Relaxed structures: Y5NiSe4

Films of Y5NiSe4 were cut with (001), (100) or (110) faces. Each has the bulk's composition, and bare surfaces. Indices refer to the conventional cell of the ordered crystal (I4/m). The in-plane lattice was held at the bulk's, and all atoms relaxed.

The (001) surface of Y5NiSe4 (I4/m), 11.4 Å film, relaxed in r2SCAN:
40
Lattice="9.0768 0 0 0 9.0768 0 0 0 21.5671" pbc="T T F"
Se 5.383 1.772 6.3
Se 1.772 3.694 6.3
Se 7.305 5.383 6.3
Se 3.694 7.305 6.3
Y 2.527 0.855 6.548
Y 8.221 2.527 6.548
Y 0.855 6.55 6.548
Y 6.55 8.221 6.548
Ni 0 0 6.669
Y 4.538 4.538 6.741
Y 5.397 2.009 9.307
Y 2.009 3.68 9.307
Ni 4.538 4.538 9.327
Y 7.067 5.397 9.307
Y 3.68 7.067 9.307
Y 0 0 9.4
Se 2.786 0.837 9.358
Se 8.24 2.786 9.358
Se 0.837 6.291 9.358
Se 6.291 8.24 9.358
Ni 0 0 12.24
Se 5.375 1.752 12.209
Se 1.752 3.702 12.209
Y 4.538 4.538 12.167
Se 7.324 5.375 12.209
Se 3.702 7.324 12.209
Y 2.529 0.859 12.26
Y 8.218 2.529 12.26
Y 0.859 6.548 12.26
Y 6.548 8.218 12.26
Y 0 0 14.826
Ni 4.538 4.538 14.898
Y 5.394 2.012 15.019
Y 2.012 3.683 15.019
Y 7.065 5.394 15.019
Y 3.683 7.065 15.019
Se 2.767 0.844 15.267
Se 8.232 2.767 15.267
Se 0.844 6.31 15.267
Se 6.31 8.232 15.267

The (001) surface of Y5NiSe4 (I4/m), 11.4 Å film, relaxed in PBEsol:
40
Lattice="8.9372 0 0 0 8.9372 0 0 0 21.5671" pbc="T T F"
Se 5.312 1.747 6.341
Se 1.747 3.625 6.341
Se 7.191 5.312 6.341
Se 3.625 7.191 6.341
Y 2.562 0.878 6.65
Y 8.059 2.562 6.65
Y 0.878 6.375 6.65
Y 6.375 8.059 6.65
Ni 0 0 6.716
Y 4.469 4.469 6.806
Y 5.339 1.923 9.323
Y 1.923 3.599 9.323
Y 7.014 5.339 9.323
Y 3.599 7.014 9.323
Y 0 0 9.402
Se 2.73 0.824 9.4
Se 8.113 2.73 9.4
Ni 4.469 4.469 9.359
Se 0.824 6.207 9.4
Se 6.207 8.113 9.4
Ni 0 0 12.208
Y 2.545 0.87 12.244
Se 5.293 1.738 12.167
Y 8.067 2.545 12.244
Se 1.738 3.644 12.167
Y 4.469 4.469 12.165
Se 7.199 5.293 12.167
Y 0.87 6.392 12.244
Se 3.644 7.199 12.167
Y 6.392 8.067 12.244
Y 0 0 14.761
Y 5.347 1.907 14.917
Y 1.907 3.591 14.917
Ni 4.469 4.469 14.851
Y 7.03 5.347 14.917
Y 3.591 7.03 14.917
Se 2.722 0.843 15.226
Se 8.094 2.722 15.226
Se 0.843 6.215 15.226
Se 6.215 8.094 15.226

The (001) surface of Y5NiSe4 (I4/m), 11.4 Å film, relaxed in r2SCAN+rVV10:
40
Lattice="9.0359 0 0 0 9.0359 0 0 0 21.5671" pbc="T T F"
Se 5.357 1.764 6.312
Se 1.764 3.679 6.312
Se 7.272 5.357 6.312
Se 3.679 7.272 6.312
Y 2.524 0.858 6.563
Y 8.178 2.524 6.563
Y 0.858 6.512 6.563
Y 6.512 8.178 6.563
Ni 0 0 6.682
Y 4.518 4.518 6.753
Y 5.378 1.991 9.313
Y 1.991 3.658 9.313
Ni 4.518 4.518 9.334
Y 7.044 5.378 9.313
Y 3.658 7.044 9.313
Y 0 0 9.405
Se 2.772 0.831 9.365
Se 8.205 2.772 9.365
Se 0.831 6.264 9.365
Se 6.264 8.205 9.365
Ni 0 0 12.233
Se 5.349 1.746 12.202
Se 1.746 3.687 12.202
Y 4.518 4.518 12.162
Se 7.29 5.349 12.202
Se 3.687 7.29 12.202
Y 2.526 0.86 12.254
Y 8.176 2.526 12.254
Y 0.86 6.509 12.254
Y 6.509 8.176 12.254
Y 0 0 14.814
Ni 4.518 4.518 14.885
Y 5.376 1.994 15.005
Y 1.994 3.66 15.005
Y 7.042 5.376 15.005
Y 3.66 7.042 15.005
Se 2.754 0.839 15.255
Se 8.197 2.754 15.255
Se 0.839 6.281 15.255
Se 6.281 8.197 15.255

The (100) surface of Y5NiSe4 (I4/m), 8.9 Å film, relaxed in r2SCAN:
20
Lattice="9.0768 0 0 0 5.792 0 0 0 21.3488" pbc="T T F"
Se 8.391 0 6.451
Y 8.277 2.896 6.822
Se 1.848 2.896 7.487
Y 2.036 0 7.602
Ni 4.483 0 8.466
Y 4.525 2.896 8.541
Y 7.034 0 9.093
Se 7.292 2.896 9.382
Se 0.822 0 10.103
Y 0.893 2.896 10.399
Y 3.645 0 10.949
Se 3.717 2.896 11.246
Se 6.324 0 11.966
Y 6.581 2.896 12.256
Y 0.014 0 12.808
Ni 0.055 2.896 12.883
Y 2.503 2.896 13.746
Se 2.69 0 13.862
Y 5.338 0 14.527
Se 5.224 2.896 14.898

The (100) surface of Y5NiSe4 (I4/m), 8.9 Å film, relaxed in PBEsol:
20
Lattice="8.9372 0 0 0 5.7094 0 0 0 21.3488" pbc="T T F"
Se 8.197 0 6.488
Y 8.179 2.855 6.876
Se 1.872 2.855 7.482
Y 1.917 0 7.645
Ni 4.405 0 8.519
Y 4.468 2.855 8.579
Y 6.979 0 9.152
Se 7.187 2.855 9.407
Se 0.794 0 10.125
Y 0.919 2.855 10.348
Y 3.55 0 11
Se 3.674 2.855 11.224
Se 6.219 0 11.942
Y 6.426 2.855 12.197
Y 0 0 12.77
Ni 0.064 2.855 12.83
Y 2.552 2.855 13.704
Se 2.597 0 13.866
Y 5.227 0 14.473
Se 5.209 2.855 14.861

The (100) surface of Y5NiSe4 (I4/m), 8.9 Å film, relaxed in r2SCAN+rVV10:
20
Lattice="9.0359 0 0 0 5.7695 0 0 0 21.3488" pbc="T T F"
Se 8.347 0 6.46
Y 8.218 2.885 6.828
Se 1.829 2.885 7.5
Y 2.024 0 7.605
Ni 4.467 0 8.463
Y 4.504 2.885 8.541
Y 7.011 0 9.103
Se 7.257 2.885 9.393
Se 0.817 0 10.105
Y 0.892 2.885 10.397
Y 3.626 0 10.952
Se 3.701 2.885 11.243
Se 6.297 0 11.956
Y 6.543 2.885 12.246
Y 0.014 0 12.808
Ni 0.051 2.885 12.886
Y 2.494 2.885 13.744
Se 2.689 0 13.849
Y 5.336 0 14.521
Se 5.207 2.885 14.889

The (110) surface of Y5NiSe4 (I4/m), 12.6 Å film, relaxed in r2SCAN:
20
Lattice="7.0413 0.0044 0 -2.3854 5.278 0 0 0 24.3465" pbc="T T F"
Se 4.509 2.038 6.312
Y 3.568 4.791 6.763
Se 1.164 3.704 7.615
Y 2.278 1.03 7.855
Ni 0.03 0.013 8.945
Y 5.847 2.642 8.86
Y 2.488 4.302 10.192
Se 3.543 1.601 10.359
Y 1.063 0.48 11.318
Se 0.034 3.193 11.48
Se 3.429 4.728 12.866
Y 4.786 2.163 13.029
Se 2.306 1.042 13.988
Y 0.975 3.619 14.154
Ni 5.819 2.63 15.401
Y 0.002 0.001 15.487
Y 3.571 1.614 16.491
Se 2.299 4.217 16.731
Y -0.105 3.131 17.583
Se 1.34 0.605 18.034

The (110) surface of Y5NiSe4 (I4/m), 12.6 Å film, relaxed in PBEsol:
20
Lattice="6.9344 0.0013 0 -2.3514 5.2027 0 0 0 24.3465" pbc="T T F"
Se 4.46 2.016 6.373
Y 3.478 4.705 6.827
Se 1.097 3.629 7.632
Y 2.276 1.028 7.921
Y 5.745 2.597 8.93
Ni 0.033 0.015 9.004
Y 2.402 4.218 10.223
Se 3.488 1.576 10.369
Y 1.079 0.487 11.427
Se 0.032 3.147 11.488
Y 4.68 2.115 12.919
Se 3.375 4.658 12.859
Se 2.271 1.026 13.978
Y 1.006 3.587 14.124
Ni 5.726 2.588 15.343
Y 0.013 0.006 15.417
Y 3.483 1.574 16.425
Se 2.31 4.177 16.715
Y -0.071 3.101 17.519
Se 1.298 0.587 17.973

The (110) surface of Y5NiSe4 (I4/m), 12.6 Å film, relaxed in r2SCAN+rVV10:
20
Lattice="7.0104 0.0027 0 -2.3762 5.2575 0 0 0 24.3465" pbc="T T F"
Se 4.493 2.031 6.327
Y 3.549 4.77 6.773
Se 1.15 3.686 7.622
Y 2.271 1.026 7.87
Y 5.819 2.63 8.879
Ni 0.029 0.013 8.961
Y 2.469 4.281 10.199
Se 3.527 1.594 10.365
Y 1.063 0.48 11.34
Se 0.035 3.182 11.482
Se 3.411 4.707 12.864
Y 4.76 2.151 13.006
Se 2.295 1.037 13.982
Y 0.977 3.607 14.148
Ni 5.793 2.618 15.386
Y 0.003 0.001 15.468
Y 3.551 1.605 16.476
Se 2.296 4.203 16.724
Y -0.103 3.119 17.574
Se 1.329 0.601 18.019
